Relaxed structures: Pb4SnSe3Te2

In Pb4SnSe3Te2, a fraction x of the Te atoms was replaced by S. Every composition used one cell of 20 atoms with 4 of these sites, and the atoms and the lattice relaxed.

Pb4SnSe3Te2 (Cm), relaxed in PBEsol (VASP):
{"group": "Cm", "cell": {"a": 7.594, "b": 4.396, "c": 18.102, "beta": 98.03}, "sites": [["Pb", "2a", 0.1021, 0.5, 0.8078], ["Pb", "2a", 0.205, 0, 0.6162], ["Pb", "2a", 0.2999, 0.5, 0.3988], ["Pb", "2a", 0.3938, 0, 0.1812], ["Se", "2a", 0.1959, 0.5, 0.0862], ["Se", "2a", 0.3018, 0, 0.9049], ["Se", "2a", 0.4042, 0.5, 0.7119], ["Sn", "2a", 0.4975, 0.5, 0.9947], ["Te", "2a", 0.0027, 0.5, 0.5076], ["Te", "2a", 0.0971, 0, 0.2907]]}

Pb4SnSe3Te2 (Cm), relaxed in SOGGA (VASP):
{"group": "Cm", "cell": {"a": 7.554, "b": 4.373, "c": 17.997, "beta": 98.04}, "sites": [["Pb", "2a", 0.103, 0.5, 0.8083], ["Pb", "2a", 0.2053, 0, 0.6166], ["Pb", "2a", 0.2999, 0.5, 0.3988], ["Pb", "2a", 0.3941, 0, 0.1808], ["Se", "2a", 0.1952, 0.5, 0.0856], ["Se", "2a", 0.3013, 0, 0.9051], ["Se", "2a", 0.4037, 0.5, 0.7121], ["Sn", "2a", 0.4989, 0.5, 0.9947], ["Te", "2a", 0.0021, 0.5, 0.5077], ["Te", "2a", 0.0965, 0, 0.2902]]}

Pb8Sn2Se6Te3S (Pm), relaxed in SOGGA (VASP):
{"group": "Pm", "cell": {"a": 7.477, "b": 4.337, "c": 17.867, "beta": 98.1}, "sites": [["Pb", "1a", 0.1789, 0, 0.5896], ["Pb", "1a", 0.4044, 0, 0.1975], ["Pb", "1a", 0.5996, 0, 0.8139], ["Pb", "1a", 0.8139, 0, 0.3949], ["Pb", "1b", 0.1106, 0.5, 0.8166], ["Pb", "1b", 0.28, 0.5, 0.3896], ["Pb", "1b", 0.7158, 0.5, 0.596], ["Pb", "1b", 0.8935, 0.5, 0.1947], ["S", "1b", 0.9975, 0.5, 0.491], ["Se", "1a", 0.0957, 0, 0.289], ["Se", "1a", 0.305, 0, 0.9136], ["Se", "1a", 0.698, 0, 0.0955], ["Se", "1b", 0.1998, 0.5, 0.0975], ["Se", "1b", 0.5999, 0.5, 0.2978], ["Se", "1b", 0.8029, 0.5, 0.9113], ["Sn", "1a", 0.0028, 0, 0.0056], ["Sn", "1b", 0.5022, 0.5, 0.0055], ["Te", "1a", 0.4973, 0, 0.4931], ["Te", "1a", 0.9035, 0, 0.709], ["Te", "1b", 0.3987, 0.5, 0.6981]]}

Pb4SnSe3TeS (Pm), relaxed in SOGGA (VASP):
{"group": "Pm", "cell": {"a": 7.409, "b": 4.302, "c": 17.786, "beta": 98.25}, "sites": [["Pb", "1a", 0.2014, 0, 0.6006], ["Pb", "1a", 0.4087, 0, 0.1996], ["Pb", "1a", 0.5822, 0, 0.8032], ["Pb", "1a", 0.8259, 0, 0.4018], ["Pb", "1b", 0.1158, 0.5, 0.8135], ["Pb", "1b", 0.2729, 0.5, 0.3932], ["Pb", "1b", 0.6869, 0.5, 0.6049], ["Pb", "1b", 0.892, 0.5, 0.1956], ["S", "1b", 0.005, 0.5, 0.4996], ["S", "1b", 0.3993, 0.5, 0.6966], ["Se", "1a", 0.0975, 0, 0.2882], ["Se", "1a", 0.3053, 0, 0.9115], ["Se", "1a", 0.6994, 0, 0.0933], ["Se", "1b", 0.1992, 0.5, 0.0939], ["Se", "1b", 0.6041, 0.5, 0.2997], ["Se", "1b", 0.7979, 0.5, 0.9001], ["Sn", "1a", 0.9997, 0, 0.002], ["Sn", "1b", 0.5019, 0.5, 0.0038], ["Te", "1a", 0.4999, 0, 0.4916], ["Te", "1a", 0.905, 0, 0.7072]]}

Pb8Sn2Se6TeS3 (Pm), relaxed in SOGGA (VASP):
{"group": "Pm", "cell": {"a": 7.344, "b": 4.261, "c": 17.566, "beta": 98.13}, "sites": [["Pb", "1a", 0.1812, 0, 0.5901], ["Pb", "1a", 0.3999, 0, 0.2], ["Pb", "1a", 0.6172, 0, 0.8058], ["Pb", "1a", 0.7974, 0, 0.403], ["Pb", "1b", 0.0827, 0.5, 0.7987], ["Pb", "1b", 0.3065, 0.5, 0.4059], ["Pb", "1b", 0.7128, 0.5, 0.5956], ["Pb", "1b", 0.9006, 0.5, 0.2], ["S", "1a", 0.5021, 0, 0.5026], ["S", "1a", 0.8999, 0, 0.6967], ["S", "1b", 0.9979, 0.5, 0.494], ["Se", "1a", 0.1016, 0, 0.3028], ["Se", "1a", 0.2991, 0, 0.9002], ["Se", "1a", 0.6978, 0, 0.0962], ["Se", "1b", 0.1999, 0.5, 0.0974], ["Se", "1b", 0.5998, 0.5, 0.3005], ["Se", "1b", 0.8036, 0.5, 0.9099], ["Sn", "1a", 0.0046, 0, 0.0026], ["Sn", "1b", 0.4958, 0.5, 0.9998], ["Te", "1b", 0.3996, 0.5, 0.6982]]}

Pb4SnSe3S2 (Cm), relaxed in PBEsol (VASP):
{"group": "Cm", "cell": {"a": 7.327, "b": 4.245, "c": 17.487, "beta": 98.06}, "sites": [["Pb", "2a", 0.0996, 0.5, 0.8003], ["Pb", "2a", 0.1965, 0, 0.592], ["Pb", "2a", 0.3, 0.5, 0.3993], ["Pb", "2a", 0.4023, 0, 0.2064], ["S", "2a", 0.1008, 0, 0.302], ["S", "2a", 0.4987, 0, 0.4953], ["Se", "2a", 0.2006, 0.5, 0.1009], ["Se", "2a", 0.3017, 0, 0.9046], ["Se", "2a", 0.399, 0.5, 0.696], ["Sn", "2a", 0.0008, 0, 0.0033]]}
